Computed properties of In3As2Sb (Pmn21)

In3As2Sb was modelled from Al3As2Sb (Pmn21; itself made from AlAs by substitution) by replacing Al by In.

The geometry is from r2SCAN (our DFT code, 500 eV cutoff) under symmetry constraints. Values from PBEsol (our DFT code) follow a separate relaxation.

Computing times, on virtual CPUs of a shared AMD EPYC server
Method | k-points | One run
r2SCAN (our DFT code) | 6×2×4 | 1.8 min on 1 CPU
PBEsol (our DFT code) | 6×2×4 | 78 s on 1 CPU
revTPSS (VASP) | 6×2×4 | not given
HLE17 (VASP) | 6×2×4 | not given
HSEsol (VASP) | 3×1×2 | not given
HSE06 (our DFT code) | 5×2×3 | 3.1 min on 2 CPUs
One run is the wall time to compute the 12-atom cell from scratch, at fixed geometry with those k-points, plus any analysis of its bands, orbitals and charges, which differs between methods. Semilocal runs correct the energies, forces and stresses of HSE06 (our DFT code) for a coarse k-mesh, and a single run's time leaves them out.

For the thermal conductivity, force constants were fitted to randomly displaced supercells, with k-meshes of their own, for the phonons' Boltzmann equation with three-phonon, four-phonon and isotope scattering. The crystal is perfect, ordered and at its 0 K volume, and conduction and scattering by electrons are left out. With r2SCAN or PBEsol, half of about 90 measured crystals came within a fifth and nine in ten within a factor of 2, not counting the softest and most anharmonic, for which no value is given. Where a gap was too narrow for Born charges, long-range dipole forces are left out, which in tests changed a value by up to about 10%. A random alloy can conduct several times less than an ordered one, and tens of times less if its masses differ widely. A learned potential lacks long-range dipole forces, and is typically 10 to 25% from DFT.

Property | r2SCAN | PBEsol
Formation energy (eV/atom) | −0.326 | −0.141
Volume per atom (Å³) | 30.64 | 30.23
Mean lattice thermal conductivity at 300 K (W/(m K)) | 11.7 | 9.3
Bulk modulus (GPa) | n/a | 50

It has no band gap in r2SCAN. It has none in HSE06 either.

The measured highest zone-centre phonon is 211 cm⁻¹ (Liu et al., 2017; on samples of about this composition whose sites are disordered), while r2SCAN gives 221 cm⁻¹.

At 0 K, r2SCAN finds no imaginary vibration at the zone centre.

{"space_group": "Pmn21 (No. 31)", "abc_angstrom": [4.424, 13.321, 6.24], "angles": [90, 90, 90], "sites": [["In", "2a", 0, 0.5805, 0.0104], ["In", "2a", 0, 0.2625, 0.0097], ["In", "2a", 0, 0.905, 0.9776], ["As", "2a", 0, 0.4211, 0.7524], ["As", "2a", 0, 0.7382, 0.7491], ["Sb", "2a", 0, 0.0884, 0.7508]]}